Relaxed structures: SnSi2O6

In SnSi2O6, one Sn atom in 4 was replaced by In or Bi. All runs used one cell of 36 atoms, in which the atoms and the lattice relaxed.

Bi substituting for Sn in SnSi2O6 (C2), 1 in 4, spin-polarized, relaxed in PBEsol (VASP):
36
Lattice="0.0346 4.8626 5.7143 0.0346 -4.8626 5.7143 9.2908 0 0.0523" pbc="T T T"
O 3.974 -0.966 1.351
O 1.408 -1.011 2.131
O 6.217 1.489 2.085
Sn 0.017 -2.16 2.857
Bi 4.663 0.296 2.883
O 7.917 -1.011 3.635
O 3.108 1.489 3.681
O 0.708 -3.29 4.27
O 0.565 1.472 4.339
O 5.352 -0.966 4.416
Si 2.161 -3.758 4.82
Si 6.836 3.521 4.848
Si 6.879 -1.314 4.862
Si 2.056 1.111 4.879
O 6.948 -2.897 5.252
O 2.125 -0.462 5.305
O 6.777 1.961 5.327
O 2.059 4.403 5.284
O 2.583 -2.901 6.154
O 7.301 -0.46 6.197
O 2.412 1.965 6.229
O 7.235 4.4 6.176
Si 7.304 -3.752 6.602
Si 2.523 -1.341 6.633
Si 2.481 3.549 6.618
Si 7.199 1.105 6.661
O 8.795 -3.391 7.142
O 3.996 -0.931 7.181
O 8.652 1.573 7.211
O 1.418 -1.107 7.811
O 6.075 1.314 7.826
Sn 0.052 -2.257 8.571
Sn 4.697 0.189 8.598
O 7.977 -1.107 9.384
O 3.319 1.314 9.369
O 5.398 -0.931 10.014
